Computed properties of SrCo2AsP (Pmmn)

SrCo2AsP was modelled from SrCo2As2 (I4/mmm) by making a 2 + 2 superlattice of As and P (100) planes (on the ordered crystal's own axes).

Method
The geometry is from PBE (VASP, 450 eV cutoff) under symmetry constraints. Values from the machine-learned potential MACE-MPA-0 follow a separate relaxation.

Computing times, on virtual CPUs of a shared server
Method | k-points | One run
PBE (VASP) | 9×4×3 | 2.7 min on 16 CPUs
MACE-MPA-0 | n/a | under 1 s on 1 CPU
One run is the wall time to compute the 20-atom cell from scratch, at fixed geometry with those k-points, plus any analysis of its bands, orbitals and charges, which differs between methods.

The formation energy's elemental references include orthorhombic P. Bulk SrCo2AsP (2 + 2 superlattice) was computed with parallel spins. At its relaxed geometry under PBE, the lower of two antiparallel starts ends within 15 meV per magnetic atom, so the true order is left open.

Structure
The crystal is orthorhombic (Pmmn). Its primitive cell in POSCAR format:
SrCo2AsP
1.0
-3.8685 0 0
0 0 -7.776
0 -11.6378 0
Co P As Sr
8 4 4 4
Direct
0.5 0.9941 0.7472
0.5 0.5071 0.7535
0 0.2429 0.2535
0 0.7559 0.2472
0.5 0.9941 0.2528
0.5 0.5071 0.2465
0 0.2429 0.7465
0 0.7559 0.7528
0 0.9983 0.654
0.5 0.7517 0.154
0 0.9983 0.346
0.5 0.7517 0.846
0 0.5002 0.643
0.5 0.2498 0.143
0 0.5002 0.357
0.5 0.2498 0.857
0 0.9892 0
0 0.5122 0
0.5 0.2378 0.5
0.5 0.7608 0.5

Stability
At 0 K, MACE-MPA-0 finds no imaginary vibration in a supercell of 40 atoms.

Properties
Property | PBE | MACE-MPA-0
Formation energy (eV/atom) | −0.730 | −0.739
Spin moment per atom (μB) | 0.19 | n/a
Volume per atom (Å³) | 17.50 | 17.51
Bulk modulus (GPa) | n/a | 87

It has no band gap in PBE, and the states at the Fermi level are mainly Co d.